Relaxed structures from a DFT study of C on O's site in YOF (R-3m)

They can include metastable forms and reference structures, such as a clean host or a free molecule. Learned potentials proposed many of the starting structures, and made any amorphous part.

A periodic cell (CF44O43Y44, charge -2), relaxed in r2SCAN:
132
Lattice="-1.8981 -1.0959 12.5995 -11.3886 2.1917 -6.2998 3.7962 -10.9587 -6.2998" pbc="T T T"
C -7.593 -8.765 -10.32
O -7.586 -4.375 -8.586
O -5.599 -7.618 -8.515
Y -7.592 -8.767 -8.112
Y -3.798 -8.764 -8.041
Y -5.687 -5.486 -8.043
F -1.895 -9.877 -6.991
F -7.591 -6.555 -6.974
F -9.48 -3.28 -6.993
F -3.737 -6.541 -6.941
F -9.358 1.029 -5.722
F -3.788 -8.761 -5.61
F -0.048 -8.735 -5.639
F -9.508 -5.477 -5.614
F -5.687 -5.475 -5.611
F -1.871 -5.468 -5.59
F -7.583 -2.198 -5.632
F -7.593 -8.769 -5.548
Y -5.699 -9.863 -4.582
Y -1.886 -9.865 -4.568
Y 1.939 -9.889 -4.553
Y -7.6 -6.583 -4.584
Y -3.791 -6.576 -4.567
Y 0.011 -6.584 -4.554
Y -9.503 -3.272 -4.578
Y -5.701 -3.288 -4.581
Y -7.605 0.012 -4.57
O -5.688 -7.666 -4.014
O -1.902 -7.668 -3.998
O 1.893 -7.642 -3.995
O -7.603 -4.387 -4.033
O -3.795 -4.381 -4.016
O -9.464 -1.11 -4.02
O -5.688 -1.099 -4.025
O -5.691 -9.862 -2.304
O -1.908 -9.856 -2.294
O -7.598 -6.575 -2.307
O -3.805 -6.574 -2.291
O -0.014 -6.57 -2.28
O -9.496 -3.282 -2.316
O -5.715 -3.296 -2.326
O -1.902 -3.289 -2.294
O -7.583 -0.007 -2.296
O -3.799 -0.001 -2.299
O 1.803 -9.812 -2.212
O -11.39 -0.107 -2.22
Y -7.608 -4.382 -1.758
Y -9.497 -1.091 -1.752
Y -5.702 -1.101 -1.752
Y -9.495 -7.672 -1.731
Y -5.702 -7.672 -1.739
Y -1.904 -7.67 -1.73
Y 1.898 -7.678 -1.736
Y -3.81 -4.381 -1.745
Y 0.002 -4.382 -1.728
Y -1.896 -1.093 -1.731
F -7.584 -8.759 -0.715
F -3.794 -8.776 -0.699
F -5.708 -5.464 -0.711
F -1.921 -5.479 -0.697
F -9.493 -5.413 -0.735
F -7.589 -2.205 -0.7
F -3.864 -2.231 -0.739
F 0 -2.199 -0.713
F -9.47 1.085 -0.678
F -0.065 -8.738 -0.644
F -5.644 -7.638 0.648
F -9.491 -7.524 0.583
F -2.031 -1.171 0.579
F -0.013 -10.955 0.69
F -1.93 -7.655 0.697
F -7.592 -4.38 0.665
F -3.806 -4.397 0.665
F -0.011 -4.44 0.652
F -9.484 -1.105 0.682
F -5.707 -1.102 0.667
Y -7.636 -8.791 1.742
Y -3.809 -8.763 1.739
Y -0.011 -8.76 1.735
Y -9.489 -5.499 1.739
Y -5.7 -5.489 1.731
Y -1.904 -5.467 1.738
Y -11.382 -2.2 1.733
Y -7.586 -2.2 1.719
Y -3.787 -2.188 1.733
Y -0.004 -2.139 1.741
O -5.659 -9.873 2.295
O -1.903 -9.862 2.291
O 1.882 -9.856 2.282
O -3.799 -6.569 2.304
O -0.009 -6.577 2.294
O -7.584 -6.541 2.293
O -9.485 -3.285 2.282
O -5.695 -3.297 2.275
O -1.931 -3.308 2.293
O -11.384 -0.013 2.282
O -7.592 -0.004 2.277
O -3.833 -0.017 2.293
O -3.784 -8.757 4.016
O -0.007 -8.765 4.011
O -5.678 -5.475 4.01
O -1.895 -5.484 4.013
O -11.381 -2.196 4.01
O -7.571 -2.201 3.98
O -3.807 -2.201 4.012
Y -7.589 -0.006 4.549
Y -1.899 -9.862 4.571
Y -3.79 -6.572 4.57
Y 0.002 -6.569 4.563
Y -9.478 -3.291 4.552
Y -5.685 -3.291 4.552
Y -1.891 -3.284 4.559
Y -11.387 0 4.567
Y -3.794 0.003 4.558
F -0.009 -10.957 5.59
F -1.892 -7.658 5.615
F -7.579 -4.372 5.612
F -3.796 -4.391 5.629
F -9.421 -1.129 5.562
F -5.706 -1.102 5.615
F -1.919 -1.109 5.626
F 0.005 -4.444 5.652
F -0.003 -6.592 6.996
F -5.689 -3.29 6.982
F -1.895 -3.298 6.994
F -7.581 0.005 6.972
Y -3.789 -4.383 8.037
Y -5.696 -1.094 8.03
Y -1.891 -1.092 8.021
O -1.89 -5.476 8.6
O -3.796 -2.192 8.58
O -1.896 -1.095 10.292

A periodic cell (CF44O43Y44, atomic moments summing to 1.3 μB), relaxed in r2SCAN:
132
Lattice="-1.8981 -1.0959 12.5995 -11.3886 2.1917 -6.2998 3.7962 -10.9587 -6.2998" pbc="T T T"
C -7.583 -8.777 -10.358
O -5.704 -7.666 -8.608
O -7.588 -4.396 -8.602
Y -7.62 -8.756 -7.974
Y -3.802 -8.769 -8.045
Y -5.69 -5.48 -8.049
F -1.915 -9.868 -6.996
F -7.593 -6.577 -6.977
F -3.799 -6.579 -6.994
F -9.483 -3.289 -6.992
F -9.391 1.039 -5.695
F -7.602 -8.768 -5.6
F -3.81 -8.766 -5.623
F -0.06 -8.74 -5.63
F -9.491 -5.487 -5.612
F -5.697 -5.479 -5.622
F -1.907 -5.47 -5.619
F -7.586 -2.203 -5.622
Y -5.7 -9.868 -4.565
Y -1.931 -9.858 -4.569
Y 1.785 -9.807 -4.553
Y -7.594 -6.578 -4.558
Y -3.803 -6.569 -4.571
Y -0.019 -6.554 -4.57
Y -9.479 -3.313 -4.566
Y -5.694 -3.29 -4.573
Y -7.582 -0.01 -4.583
O -5.697 -7.673 -4.015
O -1.913 -7.664 -4.009
O 1.871 -7.641 -4.011
O -7.589 -4.392 -4.009
O -3.798 -4.378 -4.013
O -9.474 -1.129 -4.021
O -5.691 -1.099 -4.016
O -5.692 -9.864 -2.295
O -1.911 -9.856 -2.294
O 1.85 -9.83 -2.256
O -7.595 -6.577 -2.288
O -3.805 -6.569 -2.297
O -0.015 -6.566 -2.292
O -9.488 -3.292 -2.292
O -5.7 -3.286 -2.301
O -1.9 -3.282 -2.292
O -11.39 0.01 -2.309
O -7.602 0.002 -2.309
O -3.8 0.002 -2.291
Y -9.494 -7.674 -1.719
Y -5.691 -7.669 -1.747
Y -1.909 -7.665 -1.736
Y 1.886 -7.658 -1.73
Y -7.591 -4.383 -1.734
Y -3.8 -4.378 -1.739
Y -0.002 -4.382 -1.747
Y -9.491 -1.093 -1.747
Y -5.7 -1.096 -1.743
Y -1.904 -1.093 -1.721
F -7.574 -8.76 -0.689
F -3.794 -8.771 -0.692
F -0.027 -8.751 -0.67
F -9.49 -5.477 -0.686
F -5.694 -5.472 -0.693
F -1.907 -5.475 -0.688
F -7.594 -2.187 -0.696
F -3.814 -2.196 -0.697
F 0.004 -2.21 -0.686
F -9.505 1.102 -0.686
F 0 -10.959 0.688
F -9.491 -7.668 0.691
F -5.646 -7.654 0.663
F -1.902 -7.667 0.69
F -7.589 -4.379 0.678
F -3.793 -4.38 0.682
F 0.009 -4.423 0.669
F -9.49 -1.095 0.675
F -5.699 -1.093 0.676
F -1.922 -1.107 0.664
Y -3.769 -8.765 1.732
Y 0.005 -8.77 1.74
Y -7.478 -8.746 1.693
Y -9.488 -5.492 1.727
Y -5.681 -5.463 1.73
Y -1.901 -5.491 1.735
Y 0.033 -2.292 1.693
Y -11.386 -2.191 1.726
Y -7.588 -2.196 1.724
Y -3.785 -2.184 1.726
O -5.655 -9.865 2.282
O -1.891 -9.864 2.291
O 1.896 -9.867 2.3
O -7.566 -6.563 2.274
O -3.792 -6.575 2.294
O 0.002 -6.582 2.295
O -9.487 -3.293 2.278
O -5.681 -3.281 2.28
O -1.892 -3.307 2.278
O -11.39 -0.001 2.286
O -7.604 -0.003 2.285
O -3.838 0.009 2.293
O -3.795 -8.765 4.008
O -0.001 -8.768 4.015
O -5.686 -5.473 4.006
O -1.896 -5.478 4.01
O -11.383 -2.197 4.001
O -7.578 -2.201 3.99
O -3.786 -2.183 4
Y -9.481 -3.296 4.55
Y -1.904 -9.861 4.561
Y -3.794 -6.572 4.565
Y 0.001 -6.574 4.567
Y -5.685 -3.284 4.555
Y -1.896 -3.281 4.553
Y -11.378 -0.009 4.563
Y -7.591 -0.007 4.56
Y -3.815 0.008 4.573
F -0.023 -10.945 5.627
F -1.899 -7.663 5.612
F -7.586 -4.385 5.604
F -3.792 -4.376 5.611
F 0.002 -4.37 5.603
F -9.443 -1.129 5.579
F -5.694 -1.097 5.613
F -1.9 -1.092 5.622
F -0.002 -6.566 6.979
F -5.694 -3.284 6.979
F -1.9 -3.281 6.981
F -7.584 -0.001 6.98
Y -3.8 -4.373 8.032
Y -5.694 -1.097 8.035
Y -1.905 -1.1 8.05
O -1.903 -5.468 8.583
O -3.8 -2.187 8.597
O -1.898 -1.1 10.325

A periodic cell (CF44O43Y44, charge +2, atomic moments summing to 1.4 μB), relaxed in r2SCAN:
132
Lattice="-1.8981 -1.0959 12.5995 -11.3886 2.1917 -6.2998 3.7962 -10.9587 -6.2998" pbc="T T T"
C -7.373 -8.643 -10.112
O -6.47 -8.105 -9.264
O -7.618 -4.37 -8.613
Y -3.669 -8.879 -8.01
Y -5.723 -5.311 -8.02
Y -7.832 -8.911 -7.695
F -4.202 -6.809 -7.32
F -1.896 -9.889 -6.994
F -7.419 -6.683 -7.035
F -9.487 -3.3 -6.986
F -2.055 -5.572 -5.723
F -9.424 -5.521 -5.662
F -3.752 -8.751 -5.628
F -0.021 -8.775 -5.615
F -5.65 -5.441 -5.629
F -7.597 -2.169 -5.609
F -9.462 1.146 -5.642
F -7.648 -8.802 -5.496
Y -1.912 -9.866 -4.555
Y 1.822 -9.835 -4.567
Y -0.014 -6.59 -4.578
Y -9.475 -3.297 -4.574
Y -7.598 0.001 -4.568
Y -5.685 -9.879 -4.547
Y -7.587 -6.554 -4.547
Y -3.802 -6.576 -4.549
Y -5.686 -3.272 -4.55
O -5.692 -7.672 -4.042
O -1.898 -7.673 -4
O 1.897 -7.697 -4.018
O -7.579 -4.376 -4.011
O -3.795 -4.382 -3.996
O -9.501 -1.089 -4.005
O -5.702 -1.082 -3.999
O -5.689 -9.864 -2.306
O -1.914 -9.868 -2.294
O -7.579 -6.561 -2.304
O -3.787 -6.573 -2.313
O 0.014 -6.596 -2.296
O -9.483 -3.278 -2.297
O -5.678 -3.28 -2.281
O -1.889 -3.293 -2.277
O -7.596 -0.033 -2.291
O -3.79 -0.005 -2.269
O 1.875 -9.909 -2.242
O -11.437 -0.009 -2.241
Y -9.497 -7.652 -1.752
Y -5.661 -7.654 -1.8
Y -1.895 -7.677 -1.733
Y 1.883 -7.678 -1.741
Y -7.581 -4.376 -1.728
Y -3.784 -4.384 -1.726
Y -0.011 -4.406 -1.745
Y -9.501 -1.117 -1.732
Y -5.676 -1.122 -1.722
Y -1.899 -1.112 -1.703
F -7.545 -8.744 -0.8
F -3.786 -8.775 -0.695
F -0.009 -8.771 -0.682
F -9.478 -5.473 -0.692
F -5.686 -5.46 -0.695
F -1.898 -5.5 -0.687
F -7.599 -2.204 -0.672
F 0.009 -2.21 -0.656
F -9.503 1.294 -0.736
F -3.756 -2.182 -0.645
F -5.591 -7.612 0.599
F -9.504 -1.031 0.639
F -0.019 -10.961 0.711
F -9.422 -7.667 0.655
F -1.899 -7.684 0.696
F -7.584 -4.416 0.712
F -3.786 -4.387 0.698
F 0.002 -4.405 0.686
F -5.69 -1.098 0.688
F -1.81 -1.054 0.779
Y -7.369 -8.638 1.408
Y 0.008 -8.778 1.728
Y -9.491 -5.481 1.718
Y -1.888 -5.506 1.723
Y -5.657 -5.433 1.743
Y -0.006 -2.285 1.736
Y -11.411 -2.209 1.717
Y -7.593 -2.19 1.731
Y -3.79 -2.19 1.748
Y -3.743 -8.769 1.75
O -1.889 -9.868 2.308
O 1.896 -9.864 2.299
O -5.709 -9.784 2.342
O -7.523 -6.622 2.333
O -3.8 -6.585 2.299
O 0.026 -6.592 2.278
O -9.495 -3.28 2.269
O -5.688 -3.272 2.297
O -1.895 -3.318 2.3
O -11.395 -0.02 2.296
O -7.597 -0.002 2.286
O -3.808 0.007 2.298
O -3.767 -8.781 4.047
O 0.005 -8.768 4.011
O -1.9 -5.513 3.998
O -5.686 -5.445 4.041
O -11.415 -2.209 3.99
O -7.603 -2.187 4.004
O -3.798 -2.192 4.012
Y -3.782 -6.577 4.546
Y -11.389 -0.029 4.543
Y -1.863 -9.868 4.578
Y 0.014 -6.584 4.561
Y -9.516 -3.26 4.55
Y -5.694 -3.255 4.577
Y -1.934 -3.348 4.578
Y -7.604 0 4.571
Y -3.858 -0.005 4.58
F -1.89 -7.662 5.628
F -7.624 -4.362 5.599
F -3.786 -4.397 5.626
F -0.008 -4.408 5.612
F -9.505 -1.097 5.606
F -5.718 -1.085 5.631
F 0.005 -10.95 5.651
F -2.017 -1.175 5.714
F 0.013 -6.6 6.994
F -5.705 -3.288 6.981
F -1.904 -3.315 7.013
F -7.629 0.018 7.013
Y -3.816 -4.388 8.04
Y -5.7 -1.099 8.054
Y -1.941 -1.127 8.115
O -1.941 -5.519 8.558
O -3.818 -2.211 8.624
O -1.906 -1.104 10.347

A periodic cell (CF44O43Y44, charge +4), relaxed in r2SCAN:
132
Lattice="-1.8981 -1.0959 12.5995 -11.3886 2.1917 -6.2998 3.7962 -10.9587 -6.2998" pbc="T T T"
C -7.644 -7.902 -9.732
O -6.516 -7.953 -9.068
O -7.608 -4.335 -8.607
Y -3.622 -8.875 -7.994
Y -5.732 -5.323 -8.002
Y -7.598 -9.07 -7.446
F -4.219 -6.828 -7.304
F -1.866 -9.883 -6.977
F -7.537 -6.714 -6.958
F -9.492 -3.271 -6.989
F -0.059 -8.714 -5.664
F -2.058 -5.587 -5.738
F -3.725 -8.757 -5.592
F -9.46 -5.466 -5.649
F -5.677 -5.456 -5.631
F -7.592 -2.176 -5.613
F -9.774 1.247 -5.423
F -7.594 -8.833 -5.342
Y 1.742 -9.731 -4.835
Y -0.035 -6.548 -4.586
Y -9.464 -3.315 -4.557
Y -5.654 -9.889 -4.456
Y -1.922 -9.852 -4.518
Y -3.809 -6.575 -4.546
Y -7.573 -6.536 -4.527
Y -5.691 -3.271 -4.538
Y -7.607 -0.009 -4.532
O -5.678 -7.667 -4.008
O -1.884 -7.667 -3.986
O 1.862 -7.703 -3.978
O -7.572 -4.374 -3.987
O -3.802 -4.385 -4.001
O -9.5 -1.117 -4.003
O -5.723 -1.086 -3.988
O 2.65 -10.083 -2.696
O -5.702 -9.866 -2.257
O -7.579 -6.56 -2.286
O -3.781 -6.568 -2.303
O 0.007 -6.552 -2.275
O -9.474 -3.282 -2.292
O -5.665 -3.27 -2.254
O -1.914 -3.283 -2.293
O -7.592 -0.038 -2.269
O -3.808 -0.003 -2.29
O -11.401 0.07 -2.292
O -1.942 -9.864 -2.238
Y -9.486 -7.628 -1.785
Y -5.667 -7.642 -1.765
Y -0.038 -4.366 -1.762
Y -1.911 -7.651 -1.747
Y 1.906 -7.509 -1.72
Y -7.573 -4.375 -1.707
Y -3.79 -4.382 -1.72
Y -9.462 -1.159 -1.728
Y -5.671 -1.121 -1.703
Y -1.92 -1.113 -1.74
F 0.364 -8.98 -0.948
F -7.568 -8.773 -0.764
F -3.801 -8.742 -0.663
F -5.682 -5.47 -0.678
F -1.916 -5.48 -0.674
F -9.493 -5.432 -0.705
F -0.015 -2.222 -0.667
F -9.389 1.248 -0.664
F -7.594 -2.203 -0.635
F -3.701 -2.129 -0.586
F -9.489 -7.606 0.548
F -1.771 -7.738 0.601
F -5.673 -7.63 0.635
F -9.523 -1.008 0.649
F -0.072 -10.953 0.711
F -7.588 -4.423 0.729
F -3.811 -4.355 0.714
F -0.001 -4.406 0.685
F -5.658 -1.07 0.743
F -1.675 -0.959 0.869
Y -7.464 -8.636 1.453
Y -3.785 -8.77 1.722
Y 0.016 -8.771 1.736
Y -1.897 -5.518 1.709
Y -9.499 -5.445 1.707
Y -5.675 -5.441 1.741
Y -0.01 -2.379 1.697
Y -11.414 -2.188 1.718
Y -7.596 -2.181 1.758
Y -3.801 -2.187 1.769
O -1.917 -9.851 2.279
O 1.898 -9.849 2.269
O -7.577 -6.62 2.345
O -3.788 -6.599 2.254
O 0.012 -6.578 2.286
O -9.5 -3.262 2.275
O -5.702 -3.268 2.322
O -1.908 -3.316 2.294
O -11.411 -0.022 2.331
O -7.583 -0.005 2.335
O -5.771 -9.784 2.356
O -3.734 0.092 2.381
O -3.779 -8.769 4.022
O 0.005 -8.76 3.982
O -5.7 -5.474 4.035
O -1.916 -5.491 3.986
O -11.43 -2.202 3.989
O -3.816 -2.212 4.031
O -7.633 -2.171 4.054
Y -1.886 -9.846 4.511
Y -3.784 -6.576 4.531
Y 0.004 -6.577 4.557
Y -1.941 -3.356 4.561
Y -5.728 -3.294 4.59
Y -9.529 -3.225 4.57
Y -3.983 -0.094 4.625
Y -11.434 -0.016 4.55
Y -7.637 0.009 4.621
F -0.048 -10.95 5.554
F -1.881 -7.644 5.604
F -7.623 -4.377 5.602
F -3.789 -4.399 5.621
F -0.015 -4.37 5.58
F -5.742 -1.104 5.631
F -2.008 -0.953 5.641
F -9.641 -1.036 5.701
F -1.898 -3.204 6.942
F 0.003 -6.587 7.006
F -5.724 -3.282 6.981
F -7.66 0.01 7.019
Y -3.845 -4.377 8.019
Y -5.731 -1.099 8.062
Y -1.969 -1.116 8.132
O -1.96 -5.477 8.533
O -3.835 -2.206 8.611
O -1.934 -1.087 10.339

A periodic cell (CF44O43Y44, charge -1, atomic moments summing to 0.7 μB), relaxed in r2SCAN:
132
Lattice="-1.8981 -1.0959 12.5995 -11.3886 2.1917 -6.2998 3.7962 -10.9587 -6.2998" pbc="T T T"
C -7.594 -8.767 -10.314
O -7.588 -4.381 -8.593
O -5.617 -7.629 -8.547
Y -7.594 -8.757 -8.09
Y -3.791 -8.767 -8.035
Y -5.686 -5.477 -8.036
F -1.898 -9.873 -6.99
F -7.594 -6.574 -6.993
F -3.761 -6.556 -6.96
F -9.486 -3.286 -6.992
F -9.409 1.046 -5.696
F -7.596 -8.768 -5.605
F -3.797 -8.766 -5.614
F -0.041 -8.745 -5.629
F -9.496 -5.484 -5.615
F -5.696 -5.48 -5.617
F -1.888 -5.47 -5.605
F -7.589 -2.198 -5.628
Y -5.701 -9.865 -4.58
Y -1.908 -9.865 -4.569
Y -7.598 -6.583 -4.576
Y -3.797 -6.575 -4.567
Y -0.004 -6.569 -4.563
Y -9.491 -3.295 -4.572
Y -5.701 -3.288 -4.576
Y -7.604 0.005 -4.575
Y 1.858 -9.844 -4.547
O -5.695 -7.672 -4.018
O -1.906 -7.669 -4.006
O 1.883 -7.641 -4.004
O -7.595 -4.391 -4.023
O -3.8 -4.381 -4.017
O -9.47 -1.125 -4.015
O -5.694 -1.1 -4.023
O -5.694 -9.863 -2.302
O -1.913 -9.858 -2.294
O -7.595 -6.579 -2.301
O -3.804 -6.574 -2.295
O -0.015 -6.57 -2.288
O -9.493 -3.297 -2.302
O -5.708 -3.293 -2.312
O -1.904 -3.29 -2.295
O -11.388 -0.072 -2.262
O -7.591 -0.004 -2.301
O -3.802 -0.002 -2.298
O 1.817 -9.823 -2.246
Y -9.493 -7.674 -1.729
Y -5.699 -7.673 -1.743
Y -1.907 -7.671 -1.734
Y 1.893 -7.67 -1.734
Y -7.601 -4.387 -1.748
Y -3.807 -4.383 -1.744
Y -0.002 -4.384 -1.739
Y -9.493 -1.098 -1.744
Y -5.705 -1.099 -1.749
Y -1.902 -1.096 -1.732
F -7.579 -8.762 -0.696
F -3.799 -8.772 -0.693
F -0.039 -8.749 -0.662
F -9.491 -5.455 -0.705
F -5.702 -5.473 -0.701
F -1.915 -5.48 -0.693
F -7.592 -2.2 -0.696
F -3.839 -2.214 -0.72
F 0 -2.208 -0.698
F -9.485 1.09 -0.691
F -9.488 -7.611 0.621
F -1.976 -1.145 0.605
F -0.005 -10.961 0.685
F -1.913 -7.667 0.689
F -5.656 -7.646 0.663
F -7.592 -4.382 0.67
F -3.803 -4.388 0.671
F -0.006 -4.434 0.661
F -9.488 -1.102 0.681
F -5.704 -1.1 0.671
Y -3.792 -8.767 1.736
Y -0.004 -8.767 1.736
Y -7.556 -8.745 1.749
Y -9.49 -5.496 1.732
Y -5.689 -5.472 1.729
Y -1.906 -5.486 1.736
Y -11.385 -2.197 1.731
Y -7.589 -2.199 1.722
Y -3.788 -2.187 1.725
Y -0.002 -2.238 1.736
O -5.66 -9.867 2.293
O -1.897 -9.868 2.288
O 1.892 -9.865 2.285
O -3.798 -6.575 2.297
O -0.004 -6.582 2.291
O -7.576 -6.542 2.292
O -9.487 -3.291 2.28
O -5.692 -3.287 2.278
O -1.922 -3.317 2.292
O -11.388 -0.005 2.282
O -7.599 -0.006 2.28
O -3.834 -0.007 2.291
O -3.784 -8.761 4.012
O -0.003 -8.77 4.008
O -5.679 -5.473 4.008
O -1.894 -5.489 4.012
O -11.385 -2.197 4.003
O -7.581 -2.199 3.989
O -3.8 -2.195 4.004
Y -1.899 -9.864 4.564
Y -3.789 -6.574 4.568
Y 0.001 -6.577 4.565
Y -9.484 -3.295 4.551
Y -5.686 -3.287 4.553
Y -1.895 -3.288 4.562
Y -11.386 -0.004 4.567
Y -7.595 -0.005 4.553
Y -3.805 0.001 4.565
F -0.015 -10.954 5.606
F -1.894 -7.668 5.617
F -7.584 -4.378 5.611
F -3.796 -4.385 5.621
F 0.002 -4.41 5.629
F -9.449 -1.121 5.58
F -5.703 -1.1 5.614
F -1.904 -1.101 5.61
F -0.001 -6.579 6.985
F -5.694 -3.289 6.98
F -1.898 -3.29 6.987
F -7.587 -0.001 6.975
Y -3.796 -4.38 8.034
Y -5.698 -1.098 8.031
Y -1.896 -1.097 8.028
O -1.898 -5.473 8.589
O -3.799 -2.192 8.582
O -1.898 -1.099 10.306

A periodic cell (CF44O43Y44, charge +1, atomic moments summing to 0.7 μB), relaxed in r2SCAN:
132
Lattice="-1.8981 -1.0959 12.5995 -11.3886 2.1917 -6.2998 3.7962 -10.9587 -6.2998" pbc="T T T"
C -7.864 -8.617 -10.066
O -7.56 -4.379 -8.597
O -5.614 -7.68 -8.509
Y -3.73 -8.78 -8.031
Y -5.666 -5.492 -8.03
Y -7.361 -8.908 -7.8
F -1.894 -9.882 -7.002
F -7.722 -6.664 -7.022
F -3.742 -6.563 -6.967
F -9.473 -3.297 -7.01
F -0.085 -8.703 -5.707
F -5.732 -5.529 -5.653
F -3.773 -8.761 -5.594
F -9.525 -5.462 -5.628
F -1.873 -5.477 -5.614
F -7.596 -2.204 -5.628
F -7.537 -8.804 -5.512
F -9.594 1.146 -5.533
Y 1.75 -9.784 -4.854
Y -1.928 -9.861 -4.56
Y -7.584 -6.579 -4.559
Y -3.792 -6.583 -4.572
Y -0.015 -6.543 -4.564
Y -9.49 -3.291 -4.568
Y -5.702 -3.296 -4.579
Y -7.603 -0.006 -4.558
Y -5.673 -9.886 -4.501
O -5.677 -7.676 -3.993
O -1.885 -7.672 -4.002
O 1.852 -7.705 -3.973
O -7.596 -4.399 -4.026
O -3.806 -4.395 -4.034
O -9.495 -1.103 -4.009
O -5.703 -1.108 -4.028
O 2.521 -10.288 -2.856
O -5.694 -9.871 -2.259
O -1.907 -9.874 -2.259
O -7.583 -6.583 -2.299
O -3.78 -6.582 -2.293
O 0.003 -6.549 -2.271
O -9.476 -3.305 -2.308
O -5.699 -3.303 -2.313
O -1.908 -3.293 -2.311
O -7.581 -0.018 -2.301
O -3.805 -0.009 -2.322
O -11.347 -0.077 -2.209
Y -9.471 -7.667 -1.76
Y -1.899 -7.664 -1.758
Y -5.689 -1.113 -1.75
Y -1.909 -1.116 -1.77
Y -5.689 -7.673 -1.725
Y 1.946 -7.551 -1.743
Y -7.584 -4.396 -1.744
Y -3.803 -4.389 -1.75
Y -0.012 -4.359 -1.731
Y -9.45 -1.155 -1.722
F 0.365 -8.975 -0.983
F -7.599 -8.77 -0.672
F -3.797 -8.752 -0.678
F -9.492 -5.456 -0.711
F -5.685 -5.485 -0.691
F -1.909 -5.479 -0.682
F -7.574 -2.217 -0.675
F -3.827 -2.213 -0.717
F -0.015 -2.189 -0.671
F -9.364 1.015 -0.602
F -1.745 -7.755 0.573
F -9.531 -7.609 0.608
F -1.99 -1.09 0.605
F -0.032 -10.941 0.667
F -5.707 -7.672 0.693
F -7.592 -4.413 0.691
F -3.795 -4.371 0.688
F 0.014 -4.387 0.676
F -9.485 -1.129 0.711
F -5.686 -1.092 0.696
Y -3.798 -8.777 1.701
Y 0.024 -8.777 1.739
Y -9.485 -5.491 1.721
Y -5.685 -5.495 1.718
Y -1.878 -5.47 1.715
Y -11.377 -2.199 1.741
Y -7.59 -2.207 1.74
Y -3.797 -2.198 1.711
Y -7.602 -8.765 1.779
Y -0.007 -2.197 1.78
O -3.753 -6.596 2.244
O -5.686 -9.867 2.282
O -1.901 -9.863 2.261
O 1.911 -9.872 2.268
O -7.6 -6.6 2.301
O -0.001 -6.576 2.288
O -9.486 -3.304 2.297
O -5.696 -3.3 2.288
O -1.885 -3.275 2.284
O -11.387 -0.017 2.314
O -7.584 -0.015 2.315
O -3.81 0.047 2.311
O -3.785 -8.76 3.981
O 0.009 -8.766 3.974
O -5.679 -5.506 3.986
O -1.893 -5.467 3.99
O -11.389 -2.195 4.021
O -7.592 -2.197 4.024
O -3.791 -2.228 3.989
Y -1.91 -9.854 4.497
Y -3.773 -6.58 4.547
Y -3.861 -0.103 4.548
Y 0.004 -6.579 4.557
Y -9.479 -3.274 4.567
Y -5.698 -3.324 4.555
Y -1.884 -3.312 4.57
Y -11.408 -0.001 4.583
Y -7.6 -0.008 4.587
F -0.027 -10.944 5.492
F -1.882 -7.649 5.58
F -7.574 -4.406 5.608
F -3.795 -4.395 5.607
F 0.011 -4.446 5.642
F -9.532 -1.083 5.646
F -5.668 -1.122 5.582
F -1.893 -0.974 5.594
F 0.001 -6.621 7.012
F -5.697 -3.292 6.969
F -1.887 -3.252 6.951
F -7.58 -0.017 6.966
Y -3.803 -4.389 8.013
Y -5.703 -1.109 8.02
Y -1.898 -1.108 8.041
O -1.898 -5.46 8.585
O -3.797 -2.196 8.562
O -1.903 -1.101 10.3
